Relaxed structures: Nb2CSn

In Nb2CSn, every Sn atom was replaced by Al, Ga or In. Each began in the structure of Nb2CSn, and the atoms and the lattice relaxed within its symmetry.

Nb2CSn (P63/mmc), relaxed in PBE (VASP):
{"group": "P6_3/mmc", "cell": {"a": 3.275, "c": 13.925}, "sites": [["C", "2a", 0, 0, 0], ["Nb", "4f", "1/3", "2/3", 0.0826], ["Sn", "2d", "1/3", "2/3", 0.75]]}

Nb2CAl (P63/mmc), relaxed in PBE (VASP):
{"group": "P6_3/mmc", "cell": {"a": 3.13, "c": 13.938}, "sites": [["Al", "2d", "1/3", "2/3", 0.75], ["C", "2a", 0, 0, 0], ["Nb", "4f", "1/3", "2/3", 0.0895]]}

Nb2CGa (P63/mmc), relaxed in PBE (VASP):
{"group": "P6_3/mmc", "cell": {"a": 3.16, "c": 13.625}, "sites": [["C", "2a", 0, 0, 0], ["Ga", "2d", "1/3", "2/3", 0.75], ["Nb", "4f", "1/3", "2/3", 0.0898]]}

Nb2CIn (P63/mmc), relaxed in PBE (VASP):
{"group": "P6_3/mmc", "cell": {"a": 3.203, "c": 14.508}, "sites": [["C", "2a", 0, 0, 0], ["In", "2d", "1/3", "2/3", 0.75], ["Nb", "4f", "1/3", "2/3", 0.0823]]}

Nb2CAl (P63/mmc), held on the lattice of Nb2CSn, relaxed in r2SCAN (VASP):
{"group": "P6_3/mmc", "cell": {"a": 3.263, "c": 13.789}, "sites": [["Al", "2d", "1/3", "2/3", 0.75], ["C", "2a", 0, 0, 0], ["Nb", "4f", "1/3", "2/3", 0.0865]]}

Nb2CAl (P63/mmc), held on the lattice of Nb2CSn, relaxed in PBEsol (GPAW):
{"group": "P6_3/mmc", "cell": {"a": 3.225, "c": 13.747}, "sites": [["Al", "2d", "1/3", "2/3", 0.75], ["C", "2a", 0, 0, 0], ["Nb", "4f", "1/3", "2/3", 0.086]]}

Nb2CAl (P63/mmc), held on the lattice of Nb2CSn, relaxed in PBE (VASP):
{"group": "P6_3/mmc", "cell": {"a": 3.275, "c": 13.924}, "sites": [["Al", "2d", "1/3", "2/3", 0.75], ["C", "2a", 0, 0, 0], ["Nb", "4f", "1/3", "2/3", 0.0862]]}
